Relaxed structures: HfZrO4

In HfZrO4, every O atom was replaced by S or Se. Each began in the structure of HfZrO4, and the atoms and the lattice relaxed within its symmetry.

HfZrO4 (I-4m2), relaxed in rev-vdW-DF2 (CP2K):
{"group": "I-4m2", "cell": {"a": 4.005, "c": 10.638}, "sites": [["Hf", "2a", 0, 0, 0], ["O", "4e", 0, 0, 0.1989], ["O", "4f", 0, 0.5, 0.5456], ["Zr", "2d", 0, 0.5, 0.75]]}

HfZrS4 (I-4m2), relaxed in PBE (Quantum ESPRESSO):
{"group": "I-4m2", "cell": {"a": 5.067, "c": 11.339}, "sites": [["Hf", "2a", 0, 0, 0], ["S", "4e", 0, 0, 0.2231], ["S", "4f", 0, 0.5, 0.5247], ["Zr", "2d", 0, 0.5, 0.75]]}

HfZrS4 (I-4m2), relaxed in rev-vdW-DF2 (CP2K):
{"group": "I-4m2", "cell": {"a": 5.06, "c": 10.741}, "sites": [["Hf", "2a", 0, 0, 0], ["S", "4e", 0, 0, 0.2339], ["S", "4f", 0, 0.5, 0.5124], ["Zr", "2d", 0, 0.5, 0.75]]}

HfZrSe4 (I-4m2), relaxed in PBE (Quantum ESPRESSO):
{"group": "I-4m2", "cell": {"a": 5.338, "c": 11.461}, "sites": [["Hf", "2a", 0, 0, 0], ["Se", "4e", 0, 0, 0.2318], ["Se", "4f", 0, 0.5, 0.5162], ["Zr", "2d", 0, 0.5, 0.75]]}

HfZrSe4 (I-4m2), relaxed in r2SCAN (GPAW):
{"group": "I-4m2", "cell": {"a": 5.311, "c": 11.392}, "sites": [["Hf", "2a", 0, 0, 0], ["Se", "4e", 0, 0, 0.2315], ["Se", "4f", 0, 0.5, 0.5158], ["Zr", "2d", 0, 0.5, 0.75]]}

HfZrSe4 (I-4m2), relaxed in rev-vdW-DF2 (CP2K):
{"group": "I-4m2", "cell": {"a": 5.332, "c": 10.982}, "sites": [["Hf", "2a", 0, 0, 0], ["Se", "4e", 0, 0, 0.2412], ["Se", "4f", 0, 0.5, 0.5056], ["Zr", "2d", 0, 0.5, 0.75]]}
